Orthorhombic BaCu2Ga5 from first principles

This crystal was modelled from BaNi2Ga5 (Immm) by replacing Ni by Cu.

Structure relaxed by r2SCAN in a DFT program. Relaxed separately: PBEsol and the machine-learned potential SevenNet-0.

Computing times, on virtual CPUs of a shared AMD EPYC server
Method | k-points | One run
r2SCAN | 11×11×11 | 1.8 min on 2 CPUs
PBEsol | 11×11×11 | 2.4 min on 1 CPU
r2SCAN (second run) | 11×11×11 | 97 s on 2 CPUs
HSE06 | 9×9×9 | 52 s on 16 CPUs
SevenNet-0 | n/a | under 1 s on 1 CPU
One run is the wall time to compute the 8-atom cell from scratch, at fixed geometry with those k-points, plus any analysis of its bands, orbitals and charges, which differs between methods.

The density of states is a broadened average over interpolated bands, and can be 20% or more from the value at the Fermi level itself.

{"space_group": "Immm (No. 71)", "abc_angstrom": [4.172, 7.115, 10.089], "angles": [90, 90, 90], "sites": [["Cu", "4j", 0, 0.5, 0.2343], ["Ga", "2d", 0, 0.5, 0], ["Ga", "8l", 0, 0.1871, 0.3448], ["Ba", "2a", 0, 0, 0]]}

At 0 K, PBEsol finds no imaginary vibration at the zone centre.

Property | r2SCAN | PBEsol | SevenNet-0
Formation energy (eV/atom) | −0.297 | −0.308 | −0.298
Volume per atom (Å³) | 18.72 | 18.27 | 19.17
Bulk modulus (GPa) | 67 | 69 | 60
Density of states at E_F (states/eV per atom) | 0.31 | 0.34 | n/a
Shear modulus (GPa) | 40 | 39 | 17
Debye temperature from elasticity (K) | 301 | 297 | 201
Highest phonon at Γ (cm⁻¹) | n/a | 267 | 238

It has no band gap in r2SCAN. It has none in HSE06 either.